Na4Se3S (P3m1)

Na4Se3S was modelled from NaSe (P63/mmc) by replacing 25% of the Se by S in an ordered pattern.

Method
Structure relaxed by PBEsol in the program VASP. Relaxed separately: the hybrid HSE06 (VASP) and the machine-learned potential SevenNet-0.

Computing times, on virtual CPUs of a shared Intel Xeon server
Method | k-points | One run
PBEsol (VASP) | 7×7×3 | 42 s on 1 CPU
mTASK (VASP) | 7×7×3 | 7.9 min on 1 CPU
RS-DDH (VASP) | 4×4×2 | 68 s on 4 CPUs
HSE06 (VASP) | 4×4×2 | 2 min on 4 CPUs
SevenNet-0 | n/a | under 1 s on 1 CPU
One run is the wall time to compute the 8-atom cell from scratch, at fixed geometry with those k-points, plus any analysis of its bands, orbitals and charges, which differs between methods. One run of RS-DDH (VASP) leaves out the run for its permittivity. Semilocal runs correct the energies, forces and stresses of HSE06 (VASP) for a coarse k-mesh, and a single run's time leaves them out.

The formation energy's elemental references include the S8 molecule. The HSE06 k-mesh is coarse, which can put its gap about 0.05 eV off.

Structure
data_Na4Se3S
_symmetry_space_group_name_H-M 'P3m1'
_symmetry_Int_Tables_number 156
_cell_length_a 4.604
_cell_length_b 4.604
_cell_length_c 10.402
_cell_angle_alpha 90
_cell_angle_beta 90
_cell_angle_gamma 120
loop_
_atom_site_label
_atom_site_fract_x
_atom_site_fract_y
_atom_site_fract_z
Na1 0 0 0.9984
Na2 0 0 0.5064
Na3 0.3333 0.6667 0.2531
Na4 0.6667 0.3333 0.7402
S1 0.3333 0.6667 0.6388
Se1 0.6667 0.3333 0.3689
Se2 0.6667 0.3333 0.133
Se3 0.3333 0.6667 0.8612

Properties
Property | Method and value
Band gap (eV) | PBEsol gives 0.58, HSE06 gives 1.67
Formation energy (eV/atom) | PBEsol gives −0.805, HSE06 gives −0.918, SevenNet-0 gives −0.827
Volume per atom (Å³) | PBEsol gives 23.87, HSE06 gives 24.67, SevenNet-0 gives 25.22
Bulk modulus (GPa) | PBEsol gives 26, SevenNet-0 gives 21
Harmonic-mean electron mass (m_e) | PBEsol gives 0.282, HSE06 gives 0.393

In PBEsol the gap is direct; the valence edge is mainly Se p. mTASK in the program VASP disagrees on the harmonic-mean electron mass, giving 0.576 m_e.

Stability
At 0 K, PBEsol finds no imaginary vibration at the zone centre. Its PBEsol energy of mixing from NaSe and NaS in the P63/mmc structure is +7 meV/atom.